Relaxed structures: ZnSiN2

In ZnSiN2, every Si atom was replaced by Ge or Sn. Each began in the structure of ZnSiN2, and the atoms and the lattice relaxed within its symmetry.

ZnSiN2 (P-6m2), unstable to distortion according to a learned potential, relaxed in PBEsol (VASP):
{"group": "P-6m2", "cell": {"a": 3.319, "c": 4.212}, "sites": [["N", "1b", 0, 0, 0.5], ["N", "1e", "2/3", "1/3", 0], ["Si", "1a", 0, 0, 0], ["Zn", "1f", "2/3", "1/3", 0.5]]}

ZnGeN2 (P-6m2), unstable to distortion according to a learned potential, relaxed in PBEsol (VASP):
{"group": "P-6m2", "cell": {"a": 3.428, "c": 4.352}, "sites": [["Ge", "1a", 0, 0, 0], ["N", "1b", 0, 0, 0.5], ["N", "1e", "2/3", "1/3", 0], ["Zn", "1f", "2/3", "1/3", 0.5]]}

ZnSnN2 (P-6m2), relaxed in PBEsol (VASP):
{"group": "P-6m2", "cell": {"a": 3.631, "c": 4.487}, "sites": [["N", "1b", 0, 0, 0.5], ["N", "1e", "2/3", "1/3", 0], ["Sn", "1a", 0, 0, 0], ["Zn", "1f", "2/3", "1/3", 0.5]]}

ZnGeN2 (P-6m2), held on the lattice of ZnSiN2, relaxed in PBEsol (VASP):
{"group": "P-6m2", "cell": {"a": 3.319, "c": 4.212}, "sites": [["Ge", "1a", 0, 0, 0], ["N", "1b", 0, 0, 0.5], ["N", "1e", "2/3", "1/3", 0], ["Zn", "1f", "2/3", "1/3", 0.5]]}
